Monoclinic CdSnBeSe3 from first principles

CdSnBeSe3 was built from PbSnHgSe3 (P21/m) by replacing Hg by Be, then replacing Pb by Cd.

Structure relaxed by PBEsol in the program VASP. Also run on that structure: the hybrid M11 (VASP). Relaxed separately: the machine-learned potential PET-OMat-S.

Computing times, on virtual CPUs of a shared Intel Xeon server
Method | k-points | One run
PBEsol (VASP) | 3×6×3 | 3 min on 1 CPU
M11 (VASP) | 2×4×2 | 8.5 min on 12 CPUs
HSE06 (VASP) | 2×4×2 | 4.8 min on 12 CPUs
PET-OMat-S | n/a | under 1 s on 1 CPU
One run is the wall time to compute the 12-atom cell from scratch, at fixed geometry with those k-points, plus any analysis of its bands, orbitals and charges, which differs between methods.

M11 is a long-range-corrected hybrid meta-GGA of the Minnesota family, which was fitted to molecules and leaves out a solid's screening. M11 typically makes a semiconductor's gap 4.2 eV too wide.

Monoclinic, P21/m (No. 11), with a = 8.279 Å, b = 3.876 Å, c = 9.295 Å, β = 99.6°
Se 2e (0.931, 1/4, 0.170), 2e (0.393, 1/4, 0.162), 2e (0.193, 1/4, 0.520)
Sn 2e (0.345, 1/4, 0.843)
Be 2e (0.071, 3/4, 0.582)
Cd 2e (0.160, 3/4, 0.146)

Be has 4 Se at 2.23 to 2.31 Å; Cd has 5 Se at 2.72 to 2.91 Å; Sn has 6 Se at 2.92 to 3.06 Å.

At 0 K, PET-OMat-S finds no imaginary vibration in a supercell of 24 atoms.

Property | PBEsol | PET-OMat-S | M11
Band gap (eV) | 0.00 | n/a | 4.47
Formation energy (eV/atom) | −0.446 | −0.475 | n/a
Volume per atom (Å³) | 24.51 | 26.18 | n/a
Bulk modulus (GPa) | n/a | 25 | n/a

It has no band gap in PBEsol.